Crystal record: RbSb2S4 (P-1)

This crystal was modelled from CsSb2S4 (P-1) by replacing Cs by Rb.

How was it computed?
The geometry is from PBE (VASP, 450 eV cutoff) under symmetry constraints. Single-point runs followed with the hybrid HSE06@PBE (GPAW). Values from the machine-learned potential PET-MAD-S 1.6+D3(BJ) follow a separate relaxation.

Computing times, on virtual CPUs of a shared server
Method | k-points | One run
PBE (VASP) | 4×4×3 | not given
rSCAN (VASP) | 4×4×3 | not given
HSE06@PBE (GPAW) | 2×2×2 | 3 min on 4 CPUs
PET-MAD-S 1.6+D3(BJ) | n/a | under 1 s on 1 CPU
One run is the wall time to compute the 14-atom cell from scratch, at fixed geometry with those k-points, plus any analysis of its bands, orbitals and charges, which differs between methods.

The formation energy's elemental references include the S8 molecule.

What does the calculation predict?
Method | Band gap (eV) | Formation energy (eV/atom) | Volume per atom (Å³) | Bulk modulus (GPa)
PBE | 1.35 | −0.516 | 29.87 | n/a
HSE06@PBE | 2.08 | n/a | n/a | n/a
PET-MAD-S 1.6+D3(BJ) | n/a | −0.707 | 26.75 | 19

In PBE the gap is indirect; the valence edge is mainly S p; the conduction edge is mainly S p and Sb p.

What is known of its stability?
At 0 K, PET-MAD-S 1.6+D3(BJ) finds no imaginary vibration in a supercell of 56 atoms.

Where are the atoms?
The crystal is triclinic (P-1). Its primitive cell in extended XYZ format, in Å:
14
Lattice="-1.5976 -6.5152 0.0064 6.8519 -0.0475 0.1386 0.2423 1.5712 9.3466" pbc="T T T"
S 2.171 -2.676 2.571
S 3.326 -2.315 6.921
S 0.017 -5.714 2.141
S 5.479 0.722 7.35
S 5.646 -2.713 0.904
S -0.15 -2.279 8.588
S 0.853 -4.576 5.611
S 4.643 -0.416 3.881
Sb -0.139 -3.403 3.028
Sb 5.636 -1.588 6.464
Sb 2.232 -0.531 4.205
Sb 3.265 -4.461 5.286
Rb 3.519 -5.36 0.855
Rb 1.978 0.369 8.637